Relaxed structures: Sc5In2N7

The Sc and In atoms of Sc5In2N7 were arranged in different patterns on the sites that they share. All patterns used one cell of 14 atoms with 7 of these sites, and the atoms and the lattice relaxed.

Sc5In2N7 (C2/m), C2/m order with 48% unlike pairs, relaxed in PBE:
{"group": "C2/m", "cell": {"a": 10.685, "b": 3.242, "c": 9.695, "beta": 95.95}, "sites": [["In", "4i", 0.0724, 0, 0.784], ["N", "2a", 0, 0, 0], ["N", "4i", 0.0789, 0.5, 0.2899], ["N", "4i", 0.143, 0, 0.565], ["N", "4i", 0.2223, 0.5, 0.8607], ["Sc", "2d", 0, 0.5, 0.5], ["Sc", "4i", 0.1428, 0.5, 0.0717], ["Sc", "4i", 0.2134, 0, 0.358]]}

Sc5In2N7 (C2/m), C2/m order with 33% unlike pairs, relaxed in PBE:
{"group": "C2/m", "cell": {"a": 10.701, "b": 3.232, "c": 9.721, "beta": 96.28}, "sites": [["In", "4i", 0.1432, 0.5, 0.0757], ["N", "2a", 0, 0, 0], ["N", "4i", 0.0683, 0.5, 0.2942], ["N", "4i", 0.1445, 0, 0.5712], ["N", "4i", 0.2101, 0.5, 0.8482], ["Sc", "2d", 0, 0.5, 0.5], ["Sc", "4i", 0.0726, 0, 0.7826], ["Sc", "4i", 0.2133, 0, 0.3604]]}
